Crystal record: Sn5S6Te4 (P3m1)

This crystal was modelled from Hf5S6Te4 (P3m1; itself made from HfS2 by substitution) by replacing Hf by Sn.

Method
VASP relaxed the cell in r2SCAN+D3(BJ), with PBE PAW potentials (S, Sn_d, Te), a 450 eV cutoff, Gaussian smearing of 0.1 eV. That geometry also served for TASK (VASP) and LDA (GPAW). A copy was also relaxed with rev-vdW-DF2 (VASP).

Computing times, on virtual CPUs of a shared Intel Xeon server
Method | k-points | One run
r2SCAN+D3(BJ) (VASP) | 11×11×1 | not given
r2SCAN+D3(BJ) (GPAW) | 11×11×1 | 8.6 min on 8 CPUs
rev-vdW-DF2 (VASP) | 11×11×1 | not given
LDA (GPAW) | 11×11×1 | 6.9 min on 2 CPUs
r2SCAN+rVV10 (VASP) | 11×11×1 | not given
TASK (VASP) | 11×11×1 | not given
HSEsol (VASP) | 6×6×1 | not given
HSE06+D3(BJ) (VASP) | 6×6×1 | not given
One run is the wall time to compute the 15-atom cell from scratch, at fixed geometry with those k-points, plus any analysis of its bands, orbitals and charges, which differs between methods.

The formation energy's elemental references include the S8 molecule. TASK is a meta-GGA for band gaps, whose exchange depends strongly on the kinetic energy density, with LDA correlation. The density of states is a broadened average over interpolated bands, and can be 20% or more from the value at the Fermi level itself.

Structure
The crystal is trigonal (P3m1). Its primitive cell in fractional coordinates:
a, b, c = 3.832, 3.832, 31.341 Å; α, β, γ = 90°, 90°, 120°
S 0.6667 0.3333 0.1486
S 0.6667 0.3333 0.5577
S 0.3333 0.6667 0.4661
S 0.6667 0.3333 0.7389
S 0.3333 0.6667 0.6471
S 0.6667 0.3333 0.9438
Te 0.3333 0.6667 0.0484
Te 0.6667 0.3333 0.3617
Te 0.3333 0.6667 0.2532
Te 0.3333 0.6667 0.8434
Sn 0 0 0.9895
Sn 0 0 0.1942
Sn 0 0 0.421
Sn 0 0 0.6024
Sn 0 0 0.7841

Properties
Formation energy (eV/atom): r2SCAN+D3(BJ) gives −0.315, rev-vdW-DF2 gives −0.274
Volume per atom (Å³): r2SCAN+D3(BJ) gives 26.57, rev-vdW-DF2 gives 26.22
Density of states within 0.4 eV of E_F (states/eV per atom): r2SCAN+D3(BJ) gives 0.24, rev-vdW-DF2 gives 0.42, TASK gives 0.18, LDA gives 0.33

It has no band gap in r2SCAN+D3(BJ).